Relaxed structures: WAs

In WAs, a fraction x of the W atoms was replaced by Ta. Every composition used one cell of 12 atoms with 6 of these sites, and the atoms and the lattice relaxed.

TaW5As6 (Amm2), relaxed in PBEsol:
{"group": "Amm2", "cell": {"a": 12.916, "b": 3.233, "c": 9.074}, "sites": [["As", "2a", 0, 0, 0.1708], ["As", "2b", 0.5, 0, 0.8387], ["As", "4c", 0.1973, 0, 0.8539], ["As", "4c", 0.2988, 0, 0.14], ["Ta", "2b", 0.5, 0, 0.1189], ["W", "2a", 0, 0, 0.8889], ["W", "4c", 0.1477, 0, 0.5748], ["W", "4c", 0.3453, 0, 0.4227]]}

TaWAs2 (Amm2), relaxed in PBEsol:
{"group": "Amm2", "cell": {"a": 12.554, "b": 3.339, "c": 9.236}, "sites": [["As", "2a", 0, 0, 0.1827], ["As", "2b", 0.5, 0, 0.834], ["As", "4c", 0.2017, 0, 0.8525], ["As", "4c", 0.2953, 0, 0.1384], ["Ta", "2b", 0.5, 0, 0.1186], ["Ta", "4c", 0.136, 0, 0.5734], ["W", "2a", 0, 0, 0.8881], ["W", "4c", 0.3495, 0, 0.424]]}

Ta5WAs6 (Amm2), relaxed in PBEsol:
{"group": "Amm2", "cell": {"a": 12.438, "b": 3.42, "c": 9.292}, "sites": [["As", "2a", 0, 0, 0.1751], ["As", "2b", 0.5, 0, 0.8149], ["As", "4c", 0.2058, 0, 0.8605], ["As", "4c", 0.2978, 0, 0.146], ["Ta", "2a", 0, 0, 0.884], ["Ta", "4c", 0.1421, 0, 0.5745], ["Ta", "4c", 0.3658, 0, 0.4268], ["W", "2b", 0.5, 0, 0.1104]]}
